Relaxed structures: CoTi

The outermost plane of Ti on both faces of a (110) film of CoTi was replaced by Al, Ga or Pt. The film has 8 atoms in its cell. They relaxed, at the in-plane lattice that an earlier step gave it.

A (110) film of CoTi, about 8 Å thick, spin-polarized, relaxed in PBE (VASP):
8
Lattice="2.9708 0 0 0 4.2013 0 0 0 19.3203" pbc="T T F"
Ti 0 2.101 6.441
Co 1.485 0 6.733
Ti 0 0 8.595
Co 1.485 2.101 8.566
Ti 0 2.101 10.725
Co 1.485 0 10.754
Co 1.485 2.101 12.587
Ti 0 0 12.88

A (110) film of CoTi, about 8 Å thick, with Al for the outermost Ti, spin-polarized, relaxed in PBE (VASP):
8
Lattice="2.9708 0 0 0 4.2013 0 0 0 19.4461" pbc="T T F"
Al 0 2.101 6.633
Co 1.485 0 6.749
Ti 0 0 8.608
Co 1.485 2.101 8.756
Co 1.485 0 10.69
Ti 0 2.101 10.839
Co 1.485 2.101 12.697
Al 0 0 12.813

A (110) film of CoTi, about 8 Å thick, with Ga for the outermost Ti, spin-polarized, relaxed in PBE (VASP):
8
Lattice="2.9708 0 0 0 4.2013 0 0 0 19.4461" pbc="T T F"
Ga 0 2.101 6.612
Co 1.485 0 6.732
Ti 0 0 8.604
Co 1.485 2.101 8.778
Co 1.485 0 10.668
Ti 0 2.101 10.842
Co 1.485 2.101 12.714
Ga 0 0 12.834

A (110) film of CoTi, about 8 Å thick, with Pt for the outermost Ti, spin-polarized, relaxed in PBE (VASP):
8
Lattice="2.9708 0 0 0 4.2013 0 0 0 19.4461" pbc="T T F"
Co 1.485 0 6.514
Pt 0 2.101 6.689
Ti 0 0 8.533
Co 1.485 2.101 8.909
Co 1.485 0 10.538
Ti 0 2.101 10.913
Pt 0 0 12.757
Co 1.485 2.101 12.932
